Computed properties of AlLa2Y (P4/mmm)

AlLa2Y was modelled from MgLa2Y (Cmmm) by replacing Mg by Al.

How was it computed?
Structure relaxed by PBEsol in our DFT code. Relaxed separately: the machine-learned potential PET-OMAD-S, OFR2 (VASP) and optB88-vdW (VASP).

Computing times, on virtual CPUs of a shared AMD EPYC server
Method | k-points | One run
PBEsol (our DFT code) | 7×7×10 | 24 s on 1 CPU
optB88-vdW (VASP) | 7×7×10 | not given
OFR2 (VASP) | 7×7×10 | not given
PET-OMAD-S | n/a | under 1 s on 1 CPU
One run is the wall time to compute the 4-atom cell from scratch, at fixed geometry with those k-points, plus any analysis of its bands, orbitals and charges, which differs between methods.

A machine-learned potential finds that this structure, once disturbed, distorts and gains at least 80 meV per atom. The Fermi velocity is from interpolated bands, which at times puts it 10 to 20% too low. OFR2 is an orbital-free form of r2SCAN, made for metals, which takes the density's Laplacian in place of the kinetic energy density. The density of states is a broadened average over interpolated bands, and can be 20% or more from the value at the Fermi level itself.

Where are the atoms?
The crystal is tetragonal, P4/mmm (No. 123), with a = 5.487 Å, c = 3.857 Å. Its sites are Al 1b (0, 0, 1/2); Y 1d (1/2, 1/2, 1/2); La 2f (0, 1/2, 0).

What does the calculation predict?
Property | PBEsol | PET-OMAD-S | OFR2 | optB88-vdW
Formation energy (eV/atom) | −0.073 | −0.065 | −0.080 | −0.104
Volume per atom (Å³) | 29.03 | 28.79 | 29.87 | 30.33
Density of states at E_F (states/eV per atom) | 1.34 | n/a | 1.38 | 1.41
Highest phonon at Γ (cm⁻¹) | 184 | 164 | n/a | n/a
Mean Fermi velocity (10⁵ m/s) | 2.9 | n/a | 2.8 | 2.8

It has no band gap in PBEsol, and the states at the Fermi level are mainly La d and Y d. r2SCAN in the program VASP has no result, as it relaxes the crystal to another structure. The hybrid HSEsol in our DFT code has no result, as it relaxes the crystal to another structure.

What is known of its stability?
At 0 K, PBEsol finds it unstable, with imaginary vibration at the zone centre (down to 28i cm⁻¹).